Relaxed structures: Ta2NbAl9

In Ta2NbAl9, every Nb atom was replaced by Ti, Hf or W. Each began in the structure of Ta2NbAl9, and the atoms and the lattice relaxed within its symmetry.

Ta2NbAl9 (Fmmm), relaxed in r2SCAN (our DFT code):
{"group": "Fmmm", "cell": {"a": 5.424, "b": 8.529, "c": 16.27}, "sites": [["Al", "4a", 0, 0, 0], ["Al", "8f", 0.25, 0.25, 0.25], ["Al", "8i", 0, 0, 0.3335], ["Al", "16j", 0.25, 0.25, 0.0835], ["Nb", "4b", 0, 0, 0.5], ["Ta", "8i", 0, 0, 0.1665]]}

Ta2NbAl9 (Fmmm), relaxed in PBEsol (our DFT code):
{"group": "Fmmm", "cell": {"a": 5.412, "b": 8.524, "c": 16.236}, "sites": [["Al", "4a", 0, 0, 0], ["Al", "8f", 0.25, 0.25, 0.25], ["Al", "8i", 0, 0, 0.3336], ["Al", "16j", 0.25, 0.25, 0.0834], ["Nb", "4b", 0, 0, 0.5], ["Ta", "8i", 0, 0, 0.1665]]}

Ta2NbAl9 (Fmmm), relaxed in optB88-vdW (VASP):
{"group": "Fmmm", "cell": {"a": 5.45, "b": 8.6, "c": 16.349}, "sites": [["Al", "4a", 0, 0, 0], ["Al", "8f", 0.25, 0.25, 0.25], ["Al", "8i", 0, 0, 0.3335], ["Al", "16j", 0.25, 0.25, 0.0835], ["Nb", "4b", 0, 0, 0.5], ["Ta", "8i", 0, 0, 0.1665]]}

Ta2NbAl9 (Fmmm), relaxed in r2SCAN-L (VASP):
{"group": "Fmmm", "cell": {"a": 5.412, "b": 8.513, "c": 16.237}, "sites": [["Al", "4a", 0, 0, 0], ["Al", "8f", 0.25, 0.25, 0.25], ["Al", "8i", 0, 0, 0.3335], ["Al", "16j", 0.25, 0.25, 0.0834], ["Nb", "4b", 0, 0, 0.5], ["Ta", "8i", 0, 0, 0.1665]]}

Ta2TiAl9 (Fmmm), relaxed in r2SCAN (our DFT code):
{"group": "Fmmm", "cell": {"a": 5.416, "b": 8.539, "c": 16.241}, "sites": [["Al", "4a", 0, 0, 0], ["Al", "8f", 0.25, 0.25, 0.25], ["Al", "8i", 0, 0, 0.335], ["Al", "16j", 0.25, 0.25, 0.0831], ["Ta", "8i", 0, 0, 0.1671], ["Ti", "4b", 0, 0, 0.5]]}

Ta2TiAl9 (Fmmm), relaxed in optB88-vdW (VASP):
{"group": "Fmmm", "cell": {"a": 5.441, "b": 8.607, "c": 16.317}, "sites": [["Al", "4a", 0, 0, 0], ["Al", "8f", 0.25, 0.25, 0.25], ["Al", "8i", 0, 0, 0.3352], ["Al", "16j", 0.25, 0.25, 0.083], ["Ta", "8i", 0, 0, 0.1671], ["Ti", "4b", 0, 0, 0.5]]}

Ta2TiAl9 (Fmmm), relaxed in r2SCAN-L (VASP):
{"group": "Fmmm", "cell": {"a": 5.403, "b": 8.518, "c": 16.203}, "sites": [["Al", "4a", 0, 0, 0], ["Al", "8f", 0.25, 0.25, 0.25], ["Al", "8i", 0, 0, 0.335], ["Al", "16j", 0.25, 0.25, 0.083], ["Ta", "8i", 0, 0, 0.1671], ["Ti", "4b", 0, 0, 0.5]]}

Ta2HfAl9 (Fmmm), relaxed in PBEsol (our DFT code):
{"group": "Fmmm", "cell": {"a": 5.451, "b": 8.611, "c": 16.352}, "sites": [["Al", "4a", 0, 0, 0], ["Al", "8f", 0.25, 0.25, 0.25], ["Al", "8i", 0, 0, 0.3321], ["Al", "16j", 0.25, 0.25, 0.0844], ["Hf", "4b", 0, 0, 0.5], ["Ta", "8i", 0, 0, 0.1669]]}

Ta2HfAl9 (Fmmm), relaxed in optB88-vdW (VASP):
{"group": "Fmmm", "cell": {"a": 5.489, "b": 8.69, "c": 16.468}, "sites": [["Al", "4a", 0, 0, 0], ["Al", "8f", 0.25, 0.25, 0.25], ["Al", "8i", 0, 0, 0.332], ["Al", "16j", 0.25, 0.25, 0.0844], ["Hf", "4b", 0, 0, 0.5], ["Ta", "8i", 0, 0, 0.1669]]}

Ta2HfAl9 (Fmmm), relaxed in r2SCAN-L (VASP):
{"group": "Fmmm", "cell": {"a": 5.45, "b": 8.602, "c": 16.349}, "sites": [["Al", "4a", 0, 0, 0], ["Al", "8f", 0.25, 0.25, 0.25], ["Al", "8i", 0, 0, 0.3321], ["Al", "16j", 0.25, 0.25, 0.0842], ["Hf", "4b", 0, 0, 0.5], ["Ta", "8i", 0, 0, 0.1668]]}

Ta2WAl9 (Fmmm), relaxed in r2SCAN (our DFT code):
{"group": "Fmmm", "cell": {"a": 5.406, "b": 8.418, "c": 16.216}, "sites": [["Al", "4a", 0, 0, 0], ["Al", "8f", 0.25, 0.25, 0.25], ["Al", "8i", 0, 0, 0.3343], ["Al", "16j", 0.25, 0.25, 0.083], ["Ta", "8i", 0, 0, 0.1659], ["W", "4b", 0, 0, 0.5]]}

Ta2WAl9 (Fmmm), relaxed in optB88-vdW (VASP):
{"group": "Fmmm", "cell": {"a": 5.436, "b": 8.481, "c": 16.303}, "sites": [["Al", "4a", 0, 0, 0], ["Al", "8f", 0.25, 0.25, 0.25], ["Al", "8i", 0, 0, 0.3344], ["Al", "16j", 0.25, 0.25, 0.083], ["Ta", "8i", 0, 0, 0.166], ["W", "4b", 0, 0, 0.5]]}

Ta2WAl9 (Fmmm), relaxed in r2SCAN-L (VASP):
{"group": "Fmmm", "cell": {"a": 5.396, "b": 8.404, "c": 16.191}, "sites": [["Al", "4a", 0, 0, 0], ["Al", "8f", 0.25, 0.25, 0.25], ["Al", "8i", 0, 0, 0.3341], ["Al", "16j", 0.25, 0.25, 0.083], ["Ta", "8i", 0, 0, 0.1659], ["W", "4b", 0, 0, 0.5]]}
